Relaxed structures from a DFT study of Y on Sn's site in SnO2 (P42/mnm)

They can include metastable forms and reference structures, such as a clean host or a free molecule. Learned potentials proposed many of the starting structures, and made any amorphous part.

A periodic cell (O48Sn23Y, charge -1), relaxed in r2SCAN:
72
Lattice="9.5187 0 0 0 9.5187 0 0 0 9.6027" pbc="T T T"
O 3.847 0.93 1.604
Sn 2.402 2.401 1.601
Sn 7.134 2.386 1.616
O 0.932 3.848 1.604
O 5.685 3.837 1.604
O 3.835 5.682 1.605
O 8.588 5.67 1.603
Sn 2.386 7.134 1.616
Sn 7.119 7.118 1.602
O 5.675 8.589 1.603
O 8.546 0.97 1.735
O 0.973 8.549 1.734
Sn 0.001 -0.001 3.216
Sn 4.761 0 3.203
O 1.467 1.467 3.2
O 6.168 1.489 3.217
O 3.312 3.309 3.209
O 8.033 3.349 3.217
Sn 0.001 4.76 3.203
Sn 4.76 4.76 3.203
O 1.487 6.17 3.217
O 6.209 6.209 3.209
O 3.351 8.031 3.217
O 8.055 8.051 3.2
O 3.817 0.909 4.8
O 8.587 0.931 4.8
Sn 2.376 2.374 4.8
Sn 7.135 2.385 4.8
O 0.911 3.817 4.8
O 5.68 3.841 4.8
O 3.84 5.678 4.8
O 8.609 5.701 4.8
Sn 2.386 7.134 4.8
Sn 7.146 7.144 4.799
O 0.933 8.588 4.8
O 5.704 8.61 4.8
Sn 0.001 -0.001 6.383
Sn 4.761 0 6.396
O 1.466 1.467 6.4
O 6.169 1.489 6.383
O 3.312 3.309 6.391
O 8.033 3.349 6.382
Sn 0.001 4.76 6.397
Sn 4.76 4.76 6.397
O 1.488 6.17 6.383
O 6.209 6.21 6.39
O 3.351 8.031 6.383
O 8.054 8.051 6.399
O 8.546 0.97 7.864
O 0.972 8.549 7.866
O 3.847 0.93 7.996
Sn 2.402 2.401 7.998
Sn 7.134 2.386 7.984
O 0.933 3.847 7.996
O 5.685 3.837 7.995
O 3.836 5.682 7.995
O 8.588 5.67 7.996
Sn 2.386 7.134 7.984
Sn 7.119 7.118 7.997
O 5.675 8.589 7.996
Y -0.001 0.002 9.601
Sn 4.76 0 9.602
O 1.541 1.543 9.601
O 6.223 1.452 9.601
O 3.339 3.336 9.601
O 8.07 3.294 9.601
Sn 0.001 4.759 9.601
Sn 4.76 4.76 9.601
O 1.452 6.223 9.601
O 6.181 6.184 9.601
O 7.981 7.975 9.601
O 3.298 8.067 9.601

A periodic cell (O48Sn23Y, charge +1), relaxed in r2SCAN:
72
Lattice="9.5187 0 0 0 9.5187 0 0 0 9.6027" pbc="T T T"
O 3.183 3.176 0.011
Sn 0.018 4.749 -0.001
O 1.426 6.272 0.016
O 8 7.861 0.002
Sn 4.812 9.509 0.008
O 1.598 0.648 0.683
O 1.189 8.982 1.517
O 3.993 0.993 1.621
Sn 7.103 2.437 1.626
O 0.939 3.755 1.58
O 5.612 3.811 1.564
O 3.792 5.619 1.598
O 8.576 5.614 1.59
Sn 7.092 7.04 1.592
Sn 2.467 7.15 1.563
O 5.705 8.558 1.608
Sn 2.426 2.32 1.709
O 8.521 1.021 1.775
O 1.401 6.317 3.113
O 8.133 8.031 3.13
O 6.19 1.504 3.231
O 3.32 3.307 3.226
O 8.019 3.375 3.223
Sn 0.018 4.754 3.186
Sn 4.763 4.756 3.204
O 6.211 6.205 3.217
O 3.339 8.067 3.174
Sn 4.814 9.513 3.213
Sn 9.452 0.092 3.25
O 1.442 1.477 3.284
O 3.832 0.892 4.8
O 8.559 0.954 4.84
Sn 2.406 2.377 4.802
Sn 7.111 2.417 4.811
O 0.953 3.854 4.792
O 5.656 3.868 4.802
O 3.796 5.7 4.761
O 8.639 5.717 4.776
Sn 2.365 7.16 4.767
Sn 7.198 7.157 4.781
O 0.925 8.621 4.75
O 5.74 8.599 4.799
O 3.342 3.347 6.334
O 1.512 1.458 6.402
O 6.133 1.518 6.391
O 7.977 3.435 6.366
Sn 0.007 4.766 6.382
Sn 4.742 4.829 6.374
O 1.448 6.225 6.376
O 6.21 6.216 6.367
O 3.327 8.048 6.374
O 8.079 8.038 6.415
Sn 0.023 9.508 6.369
Sn 4.775 9.505 6.395
O 8.582 1.123 7.727
Sn 2.489 2.443 7.878
O 3.814 0.913 8.034
Sn 7.098 2.461 7.954
O 0.937 3.764 8.012
O 5.57 3.807 8.002
O 3.732 5.641 7.992
O 8.608 5.639 7.996
Sn 7.107 7.06 7.982
Sn 2.333 7.196 7.978
O 0.925 8.64 7.951
O 5.706 8.594 7.989
Y 9.098 0.121 9.503
O 6.364 1.362 9.578
O 8.084 3.274 9.592
Sn 4.674 4.741 9.583
O 6.136 6.142 9.577
O 3.381 8.026 9.573

A periodic cell (O96Sn47Y, charge -1), relaxed in r2SCAN:
144
Lattice="-9.5187 -9.5187 0 9.5187 -9.5187 0 0 -9.5187 9.6027" pbc="T T T"
O -1.449 -15.745 0
Sn -0.001 -14.287 0
O -3.306 -12.825 0
O 1.453 -12.823 0
O -6.225 -10.969 0
O -1.454 -10.974 0
O 3.305 -10.972 0
Sn -4.768 -9.52 0
Sn 0 -9.519 0
Sn 4.768 -9.518 0
O -3.304 -8.066 0
O 1.455 -8.064 0
O 6.226 -8.069 0
O -7.98 -7.979 0
O -6.178 -6.179 0
O -1.452 -6.215 0
O 3.306 -6.213 0
Sn -4.759 -4.76 0
Sn 0.001 -4.751 0
Sn 4.759 -4.759 0
O -3.34 -3.34 0
O 1.45 -3.293 0
O -1.538 -1.541 0
Y -0.001 0.001 0
Sn -2.381 -16.657 1.62
Sn 2.402 -16.636 1.604
O -3.836 -15.201 1.6
O 0.93 -15.186 1.61
O -5.683 -13.355 1.6
O -0.928 -13.351 1.596
O 3.832 -13.351 1.609
Sn -7.139 -11.899 1.62
Sn -2.381 -11.9 1.599
Sn 2.383 -11.902 1.599
Sn 7.117 -11.92 1.604
O -3.832 -10.447 1.596
O 0.927 -10.446 1.591
O 5.668 -10.448 1.609
O -5.667 -8.589 1.609
O -0.927 -8.592 1.591
O 3.832 -8.591 1.596
Sn -2.382 -7.137 1.599
Sn 2.381 -7.138 1.599
O -3.832 -5.687 1.609
O 0.928 -5.687 1.596
O -0.93 -3.852 1.61
O -0.967 -18.073 1.741
O -8.553 -10.484 1.74
O -1.466 -20.505 3.209
Sn 0 -19.038 3.232
O -3.35 -17.55 3.224
O 1.466 -17.57 3.209
O -6.214 -15.733 3.201
O -1.487 -15.688 3.224
O 3.312 -15.726 3.209
Sn -4.759 -14.278 3.205
Sn -0.006 -14.273 3.203
Sn 4.76 -14.278 3.201
O -8.032 -12.868 3.224
O -3.304 -12.823 3.201
O 1.453 -12.823 3.196
O 6.207 -12.831 3.209
O -6.169 -11.006 3.224
O -1.455 -10.975 3.193
O 3.304 -10.972 3.196
Sn -4.754 -9.525 3.203
Sn 0 -9.519 3.184
Sn 4.754 -9.513 3.203
O -3.304 -8.066 3.196
O 1.456 -8.063 3.193
O -1.452 -6.215 3.196
Sn 0.006 -4.765 3.203
O -0.92 -22.866 4.798
Sn -2.378 -21.416 4.802
Sn 2.382 -21.419 4.808
O -3.828 -19.958 4.797
O 0.927 -19.965 4.836
O -0.928 -18.11 4.836
O 3.828 -18.118 4.797
Sn -2.382 -16.656 4.808
Sn 2.378 -16.66 4.802
O -3.837 -15.201 4.805
O 0.921 -15.21 4.797
O 5.682 -15.201 4.797
O -5.682 -13.356 4.805
O 3.837 -13.356 4.797
O -0.92 -13.347 4.805
Sn -2.378 -11.897 4.801
Sn 2.382 -11.901 4.795
O -3.828 -10.439 4.805
O 0.928 -10.446 4.767
O -0.927 -8.592 4.767
O 3.828 -8.598 4.805
Sn -2.382 -7.137 4.795
Sn 2.378 -7.141 4.801
O 0.921 -5.691 4.805
Sn -0.006 -23.792 6.399
O 1.453 -22.341 6.406
O -1.455 -20.493 6.409
O 3.304 -20.49 6.406
Sn -4.754 -19.044 6.399
Sn 0 -19.038 6.419
Sn 4.754 -19.032 6.399
O -3.304 -17.585 6.406
O 1.455 -17.582 6.409
O 6.169 -17.55 6.378
O -6.207 -15.726 6.393
O -1.452 -15.734 6.406
O 3.304 -15.733 6.401
O 8.032 -15.688 6.378
Sn -4.759 -14.278 6.401
Sn 0.006 -14.283 6.399
Sn 4.759 -14.278 6.398
O 1.486 -12.868 6.379
O -3.312 -12.831 6.393
O 6.214 -12.823 6.402
O -1.466 -10.986 6.394
O 3.35 -11.006 6.378
Sn 0 -9.519 6.37
O 1.467 -8.052 6.393
O 8.553 -18.073 7.862
O 0.966 -10.484 7.862
O 0.93 -24.704 7.993
O -0.928 -22.87 8.007
O 3.832 -22.87 7.994
Sn -2.381 -21.419 8.003
Sn 2.383 -21.42 8.004
O -3.832 -19.965 8.006
O 0.927 -19.965 8.011
O 5.668 -19.967 7.993
O -5.667 -18.108 7.993
O -0.927 -18.111 8.011
O 3.832 -18.11 8.006
Sn -2.382 -16.655 8.004
Sn 2.381 -16.657 8.003
Sn 7.138 -16.657 7.982
Sn -7.117 -16.636 7.999
O -3.832 -15.206 7.994
O 0.928 -15.206 8.006
O 5.682 -15.201 8.003
O -0.93 -13.371 7.993
O 3.836 -13.355 8.002
Sn -2.401 -11.92 7.999
Sn 2.38 -11.899 7.982

A periodic cell (O48Sn23Y, charge +1), relaxed in HSE06:
72
Lattice="9.5187 0 0 0 9.5187 0 0 0 9.6027" pbc="T T T"
O 3.18 3.166 0.009
O 1.434 6.272 0.018
Sn 4.803 9.512 0.005
O 1.575 0.634 0.721
O 1.18 8.985 1.53
O 3.982 0.979 1.624
Sn 7.106 2.432 1.625
O 0.936 3.757 1.582
O 5.615 3.812 1.569
O 3.809 5.618 1.591
O 8.587 5.62 1.586
Sn 7.088 7.044 1.59
Sn 2.478 7.138 1.565
O 5.696 8.562 1.603
Sn 2.426 2.319 1.71
O 8.514 1.009 1.768
O 1.42 6.306 3.115
O 8.123 8.037 3.132
O 6.194 1.505 3.231
O 3.316 3.304 3.225
O 8.018 3.37 3.22
Sn 0.014 4.755 3.184
Sn 4.764 4.758 3.204
O 6.219 6.206 3.212
O 3.333 8.063 3.173
Sn 4.814 9.514 3.211
Sn 9.444 0.104 3.254
O 1.446 1.484 3.284
O 3.839 0.897 4.798
O 8.566 0.957 4.842
Sn 2.399 2.379 4.8
Sn 7.111 2.42 4.81
O 0.943 3.858 4.79
O 5.656 3.876 4.8
O 3.808 5.706 4.761
O 8.638 5.712 4.775
Sn 2.364 7.164 4.766
Sn 7.198 7.16 4.779
O 0.914 8.629 4.751
O 5.732 8.599 4.796
O 3.344 3.353 6.325
O 1.517 1.477 6.41
O 6.141 1.517 6.388
O 7.987 3.416 6.37
Sn 0.005 4.767 6.38
Sn 4.748 4.834 6.371
O 1.455 6.223 6.372
O 6.216 6.218 6.368
O 3.318 8.05 6.373
O 8.068 8.036 6.413
Sn 0.021 9.51 6.375
Sn 4.773 9.507 6.392
O 8.575 1.094 7.754
Sn 2.507 2.465 7.867
O 0.919 8.63 7.934
O 3.815 0.921 8.026
Sn 7.103 2.448 7.955
O 0.942 3.768 8.01
O 5.582 3.814 7.996
O 3.75 5.644 7.993
O 8.613 5.636 7.997
Sn 7.102 7.06 7.981
Sn 2.329 7.196 7.974
O 5.692 8.596 7.989
Y 9.118 0.093 9.513
O 6.344 1.378 9.58
O 8.082 3.271 9.591
Sn 0.02 4.744 9.601
Sn 4.692 4.74 9.581
O 6.143 6.142 9.577
O 7.977 7.866 9.601
O 3.364 8.031 9.576

A periodic cell (O48Sn23Y, charge -1), relaxed in HSE06:
72
Lattice="9.5187 0 0 0 9.5187 0 0 0 9.6027" pbc="T T T"
O 3.851 0.928 1.603
Sn 2.403 2.402 1.595
Sn 7.139 2.381 1.619
O 5.684 3.837 1.606
O 0.93 3.852 1.603
O 3.836 5.682 1.607
O 8.59 5.667 1.603
Sn 2.382 7.138 1.619
Sn 7.118 7.117 1.595
O 5.67 8.591 1.603
O 8.551 0.966 1.733
O 0.969 8.552 1.732
Sn 0.001 0 3.213
Sn 4.76 0 3.203
O 1.473 1.472 3.197
O 6.173 1.489 3.218
O 3.309 3.306 3.206
O 8.033 3.345 3.218
Sn 0.001 4.759 3.203
Sn 4.76 4.759 3.204
O 1.487 6.175 3.219
O 6.212 6.213 3.206
O 3.347 8.031 3.218
O 8.049 8.045 3.198
O 3.821 0.908 4.8
O 8.593 0.925 4.8
Sn 2.375 2.374 4.8
Sn 7.138 2.382 4.8
O 0.91 3.821 4.8
O 5.678 3.843 4.8
O 3.843 5.676 4.8
O 8.611 5.697 4.8
Sn 2.383 7.137 4.8
Sn 7.145 7.144 4.8
O 0.927 8.594 4.8
O 5.699 8.611 4.8
Sn 0.001 0 6.387
Sn 4.76 0 6.397
O 1.472 1.473 6.402
O 6.173 1.488 6.381
O 3.308 3.306 6.394
O 8.033 3.345 6.381
Sn 0.001 4.759 6.396
Sn 4.76 4.759 6.396
O 1.488 6.174 6.381
O 6.212 6.212 6.394
O 3.347 8.031 6.381
O 8.049 8.046 6.402
O 8.551 0.966 7.867
O 0.969 8.553 7.868
O 3.851 0.928 7.997
Sn 2.403 2.402 8.004
Sn 7.138 2.381 7.981
O 5.684 3.837 7.993
O 0.93 3.852 7.997
O 3.836 5.682 7.993
O 8.591 5.667 7.996
Sn 2.382 7.138 7.981
Sn 7.118 7.117 8.005
O 5.67 8.591 7.997
Y 0 0.001 9.601
Sn 4.76 0 9.601
O 1.544 1.545 9.601
O 6.229 1.452 9.601
O 3.341 3.339 9.601
O 8.069 3.289 9.601
Sn 0.001 4.759 9.602
Sn 4.76 4.76 9.601
O 1.452 6.229 9.601
O 6.179 6.181 9.601
O 7.978 7.973 9.601
O 3.292 8.066 9.601

A periodic cell (O48Sn23Y, net moment 1 μB), relaxed in HSE06:
72
Lattice="9.5187 0 0 0 9.5187 0 0 0 9.6027" pbc="T T T"
O 3.333 3.341 0.005
Sn 4.742 4.779 0.017
O 6.178 6.188 0.005
Y 0.108 9.413 0.063
O 3.844 0.936 1.598
Sn 2.392 2.409 1.599
Sn 7.151 2.37 1.619
O 5.696 3.825 1.594
O 0.919 3.854 1.601
O 3.847 5.673 1.621
O 8.584 5.676 1.598
Sn 2.406 7.115 1.629
Sn 7.112 7.129 1.598
O 5.667 8.602 1.601
O 8.565 0.954 1.699
O 0.994 8.528 1.779
Sn 4.754 0.008 3.204
Sn 9.508 0.012 3.205
O 1.463 1.475 3.2
O 6.19 1.479 3.224
O 3.313 3.303 3.207
O 8.042 3.33 3.224
Sn 4.788 4.732 3.205
Sn 9.512 4.766 3.204
O 1.499 6.154 3.216
O 6.217 6.208 3.207
O 3.367 8.021 3.216
O 8.046 8.056 3.2
O 0.958 8.563 4.741
O 3.819 0.918 4.811
O 8.607 0.912 4.814
Sn 2.368 2.383 4.798
Sn 7.147 2.374 4.809
O 0.897 3.82 4.805
O 5.69 3.831 4.823
O 3.855 5.665 4.785
O 8.602 5.7 4.811
Sn 2.409 7.112 4.785
Sn 7.138 7.152 4.798
O 5.701 8.624 4.805
Sn 0.085 9.436 6.303
O 1.432 1.475 6.42
O 6.212 1.467 6.418
O 3.297 3.31 6.39
O 8.054 3.308 6.418
Sn 0.006 4.766 6.4
Sn 4.738 4.782 6.385
O 1.488 6.183 6.377
O 6.21 6.224 6.39
O 3.338 8.031 6.377
O 8.046 8.088 6.42
Sn 4.754 9.515 6.4
O 8.543 0.976 7.843
O 0.968 8.553 7.847
O 3.85 0.938 7.996
Sn 2.412 2.418 8.006
Sn 7.035 2.485 8.001
O 0.932 3.86 7.999
O 5.634 3.887 7.994
O 3.831 5.689 7.997
O 8.582 5.67 7.996
Sn 2.392 7.128 7.977
Sn 7.102 7.109 8.006
O 5.662 8.59 7.999
Sn 4.751 -0.001 9.601
O 6.242 1.448 9.582
O 1.511 1.558 9.584
O 8.073 3.277 9.582
Sn 0.003 4.769 9.602
O 1.439 6.253 9.601
O 7.963 8.009 9.584
O 3.268 8.08 9.601

A periodic cell (O48Sn23Y, charge +1), relaxed in DD-RSH-CAM:
72
Lattice="9.5187 0 0 0 9.5187 0 0 0 9.6027" pbc="T T T"
O 3.175 3.155 0.012
O 1.44 6.273 0.017
Sn 4.801 9.515 0.003
O 1.562 0.629 0.769
O 3.969 0.969 1.626
Sn 7.107 2.425 1.623
O 0.935 3.761 1.579
O 5.62 3.815 1.573
O 3.826 5.619 1.586
O 8.596 5.63 1.588
Sn 7.083 7.048 1.59
Sn 2.488 7.129 1.566
O 5.686 8.564 1.602
O 1.185 8.994 1.564
Sn 2.427 2.32 1.72
O 8.506 0.995 1.76
O 1.436 6.296 3.117
O 8.11 8.04 3.137
O 6.197 1.504 3.231
O 3.317 3.304 3.228
O 8.024 3.36 3.215
Sn 0.013 4.754 3.184
Sn 4.766 4.756 3.205
O 6.223 6.205 3.208
O 3.334 8.058 3.174
Sn 4.811 9.516 3.212
Sn 9.442 0.107 3.255
O 1.443 1.494 3.293
O 0.91 8.632 4.75
O 3.84 0.901 4.798
O 8.569 0.961 4.841
Sn 2.396 2.384 4.804
Sn 7.109 2.423 4.807
O 0.939 3.863 4.79
O 5.663 3.881 4.799
O 3.82 5.709 4.76
O 8.631 5.708 4.773
Sn 2.366 7.164 4.766
Sn 7.194 7.163 4.778
O 5.721 8.598 4.795
O 3.348 3.36 6.319
O 1.512 1.489 6.412
O 6.149 1.514 6.383
O 8.001 3.398 6.37
Sn 0.004 4.769 6.378
Sn 4.752 4.835 6.368
O 1.463 6.219 6.368
O 6.219 6.219 6.369
O 3.316 8.05 6.37
O 8.058 8.035 6.409
Sn 0.016 9.512 6.37
Sn 4.769 9.511 6.39
O 8.561 1.067 7.763
Sn 2.512 2.478 7.858
O 0.925 8.616 7.91
O 3.819 0.929 8.021
Sn 7.105 2.439 7.953
O 0.948 3.787 8.01
O 5.588 3.817 7.991
O 3.763 5.638 7.995
O 8.614 5.639 7.992
Sn 7.097 7.065 7.98
Sn 2.339 7.185 7.97
O 5.676 8.595 7.986
Y 9.148 0.062 9.511
O 6.314 1.405 9.579
O 8.074 3.275 9.588
Sn 0.016 4.748 9.599
Sn 4.71 4.734 9.58
O 6.148 6.138 9.576
O 7.953 7.873 9.599
O 3.348 8.043 9.576

A periodic cell (O48Sn23Y, charge -1), relaxed in DD-RSH-CAM:
72
Lattice="9.5187 0 0 0 9.5187 0 0 0 9.6027" pbc="T T T"
O 3.855 0.926 1.603
Sn 2.405 2.404 1.596
Sn 7.139 2.382 1.62
O 5.682 3.839 1.607
O 0.929 3.855 1.604
O 3.838 5.68 1.607
O 8.592 5.664 1.603
Sn 2.382 7.137 1.621
Sn 7.116 7.115 1.595
O 5.666 8.593 1.604
O 8.55 0.968 1.743
O 0.97 8.551 1.743
Sn 0.001 0 3.215
Sn 4.76 0.001 3.204
O 1.477 1.476 3.2
O 6.178 1.489 3.219
O 3.308 3.305 3.206
O 8.032 3.341 3.219
Sn 0.001 4.759 3.203
Sn 4.76 4.759 3.204
O 1.487 6.178 3.22
O 6.213 6.214 3.205
O 3.342 8.031 3.219
O 8.044 8.041 3.2
O 3.826 0.908 4.8
O 8.595 0.923 4.8
Sn 2.377 2.376 4.8
Sn 7.137 2.383 4.8
O 0.91 3.826 4.8
O 5.676 3.846 4.8
O 3.845 5.674 4.8
O 8.611 5.693 4.799
Sn 2.384 7.136 4.8
Sn 7.143 7.143 4.8
O 0.925 8.595 4.8
O 5.695 8.611 4.8
Sn 0.001 0 6.385
Sn 4.76 0 6.397
O 1.477 1.477 6.4
O 6.178 1.488 6.38
O 3.307 3.305 6.394
O 8.033 3.341 6.38
Sn 0.001 4.759 6.396
Sn 4.76 4.759 6.395
O 1.488 6.178 6.38
O 6.213 6.213 6.394
O 3.343 8.031 6.38
O 8.044 8.042 6.4
O 8.55 0.968 7.856
O 0.97 8.551 7.857
O 3.855 0.927 7.996
Sn 2.405 2.404 8.004
Sn 7.138 2.381 7.979
O 5.682 3.839 7.992
O 0.929 3.855 7.997
O 3.838 5.68 7.992
O 8.592 5.663 7.996
Sn 2.382 7.138 7.979
Sn 7.116 7.115 8.004
O 5.666 8.592 7.996
Y 0 0.001 9.601
Sn 4.76 0 9.601
O 6.23 1.456 9.601
O 1.553 1.554 9.601
O 3.342 3.339 9.601
O 8.065 3.288 9.601
Sn 0.001 4.759 9.602
Sn 4.76 4.759 9.601
O 1.456 6.23 9.601
O 6.179 6.18 9.601
O 7.968 7.964 9.601
O 3.291 8.063 9.601

A periodic cell (O48Sn23Y, net moment 1 μB), relaxed in DD-RSH-CAM:
72
Lattice="9.5187 0 0 0 9.5187 0 0 0 9.6027" pbc="T T T"
O 3.333 3.343 0.002
Sn 4.736 4.785 0.018
O 6.177 6.188 0.002
O 1.442 6.255 0
O 3.266 8.077 0
Y 0.111 9.409 0.061
O 3.849 0.933 1.599
Sn 2.396 2.411 1.598
Sn 7.151 2.369 1.618
O 5.692 3.829 1.595
O 0.918 3.856 1.6
O 3.847 5.673 1.623
O 8.587 5.671 1.599
Sn 2.406 7.114 1.63
Sn 7.11 7.124 1.599
O 5.665 8.602 1.6
O 8.567 0.953 1.704
O 0.992 8.529 1.785
Sn 4.759 0.007 3.204
Sn 9.505 0.016 3.208
O 1.468 1.478 3.2
O 6.197 1.479 3.225
O 3.311 3.302 3.208
O 8.041 3.322 3.225
Sn 4.788 4.732 3.204
Sn 9.513 4.762 3.204
O 1.499 6.159 3.216
O 6.218 6.209 3.208
O 3.362 8.021 3.216
O 8.043 8.052 3.2
O 0.957 8.563 4.74
O 3.825 0.916 4.809
O 8.615 0.905 4.82
Sn 2.369 2.381 4.799
Sn 7.149 2.372 4.813
O 0.9 3.824 4.805
O 5.686 3.835 4.823
O 3.856 5.663 4.784
O 8.604 5.695 4.809
Sn 2.411 7.11 4.784
Sn 7.139 7.151 4.799
O 5.697 8.621 4.805
Sn 0.091 9.429 6.304
O 1.438 1.471 6.415
O 6.209 1.476 6.42
O 3.295 3.309 6.392
O 8.044 3.311 6.42
Sn 0.004 4.763 6.399
Sn 4.734 4.787 6.383
O 1.488 6.187 6.375
O 6.211 6.226 6.392
O 3.334 8.032 6.375
O 8.049 8.082 6.415
Sn 4.757 9.516 6.399
O 8.541 0.979 7.843
O 0.971 8.55 7.842
O 3.853 0.936 7.995
Sn 2.409 2.415 8.005
Sn 7.024 2.497 8
O 0.927 3.859 7.999
O 5.626 3.895 7.993
O 3.83 5.69 7.995
O 8.584 5.667 7.995
Sn 2.393 7.128 7.976
Sn 7.106 7.111 8.005
O 5.662 8.594 7.999
Sn 4.754 -0.001 9.601
O 6.237 1.458 9.58
O 1.524 1.559 9.587
O 8.063 3.283 9.58
Sn 0.002 4.767 9.601
O 7.961 7.995 9.587
